Relaxed structures: CaLaRh2

One point defect at a time was put into CaLaRh2: Ca vacancy; Rh-on-La antisite. The perfect cell has 32 atoms. Its lattice was held, and the atoms relaxed.

CaLaRh2 (P4/mmm), relaxed in r2SCAN+SOC:
{"group": "P4/mmm", "cell": {"a": 4.801, "c": 3.653}, "sites": [["Ca", "1a", 0, 0, 0], ["La", "1c", 0.5, 0.5, 0], ["Rh", "2e", 0, 0.5, 0.5]]}

A neutral Ca vacancy in CaLaRh2 (P4/mmm), 32-atom cell, relaxed in r2SCAN:
{"group": "I4/mmm", "cell": {"a": 9.606, "c": 14.599}, "sites": [["Ca", "2b", 0, 0, 0.5], ["Ca", "4c", 0, 0.5, 0], ["Ca", "4d", 0, 0.5, 0.25], ["Ca", "4e", 0, 0, 0.2616], ["La", "8f", 0.25, 0.25, 0.25], ["La", "8h", 0.223, 0.223, 0], ["Rh", "16n", 0, 0.2439, 0.1324], ["Rh", "16n", 0, 0.2558, 0.3794]]}

A neutral Ca vacancy in CaLaRh2 (P4/mmm), 32-atom cell, relaxed in PBEsol:
{"group": "I4/mmm", "cell": {"a": 9.477, "c": 14.477}, "sites": [["Ca", "2b", 0, 0, 0.5], ["Ca", "4c", 0, 0.5, 0], ["Ca", "4d", 0, 0.5, 0.25], ["Ca", "4e", 0, 0, 0.2634], ["La", "8f", 0.25, 0.25, 0.25], ["La", "8h", 0.2236, 0.2236, 0], ["Rh", "16n", 0, 0.2424, 0.1328], ["Rh", "16n", 0, 0.2563, 0.3799]]}

A neutral Ca vacancy in CaLaRh2 (P4/mmm), 32-atom cell, relaxed in r2SCAN+SOC:
{"group": "I4/mmm", "cell": {"a": 9.603, "c": 14.611}, "sites": [["Ca", "2b", 0, 0, 0.5], ["Ca", "4c", 0, 0.5, 0], ["Ca", "4d", 0, 0.5, 0.25], ["Ca", "4e", 0, 0, 0.2617], ["La", "8f", 0.25, 0.25, 0.25], ["La", "8h", 0.223, 0.223, 0], ["Rh", "16n", 0, 0.2437, 0.1324], ["Rh", "16n", 0, 0.2559, 0.3794]]}

A neutral Rh-on-La antisite in CaLaRh2 (P4/mmm), 32-atom cell, relaxed in r2SCAN:
{"group": "I4/mmm", "cell": {"a": 9.606, "c": 14.599}, "sites": [["Ca", "8f", 0.25, 0.25, 0.25], ["Ca", "8h", 0.236, 0.236, 0.5], ["La", "2a", 0, 0, 0], ["La", "4c", 0, 0.5, 0], ["La", "4d", 0, 0.5, 0.25], ["La", "4e", 0, 0, 0.2532], ["Rh", "2b", 0, 0, 0.5], ["Rh", "16n", 0, 0.2282, 0.3766], ["Rh", "16n", 0, 0.2599, 0.1224]]}

A neutral Rh-on-La antisite in CaLaRh2 (P4/mmm), 32-atom cell, relaxed in PBEsol:
{"group": "I4/mmm", "cell": {"a": 9.477, "c": 14.477}, "sites": [["Ca", "8f", 0.25, 0.25, 0.25], ["Ca", "8h", 0.2367, 0.2367, 0.5], ["La", "2a", 0, 0, 0], ["La", "4c", 0, 0.5, 0], ["La", "4d", 0, 0.5, 0.25], ["La", "4e", 0, 0, 0.2527], ["Rh", "2b", 0, 0, 0.5], ["Rh", "16n", 0, 0.2303, 0.3764], ["Rh", "16n", 0, 0.2587, 0.1226]]}

A neutral Rh-on-La antisite in CaLaRh2 (P4/mmm), 32-atom cell, relaxed in r2SCAN+SOC:
{"group": "I4/mmm", "cell": {"a": 9.603, "c": 14.611}, "sites": [["Ca", "8f", 0.25, 0.25, 0.25], ["Ca", "8h", 0.2362, 0.2362, 0], ["La", "2b", 0, 0, 0.5], ["La", "4c", 0, 0.5, 0], ["La", "4d", 0, 0.5, 0.25], ["La", "4e", 0, 0, 0.2468], ["Rh", "2a", 0, 0, 0], ["Rh", "16n", 0, 0.2285, 0.1233], ["Rh", "16n", 0, 0.2596, 0.3774]]}
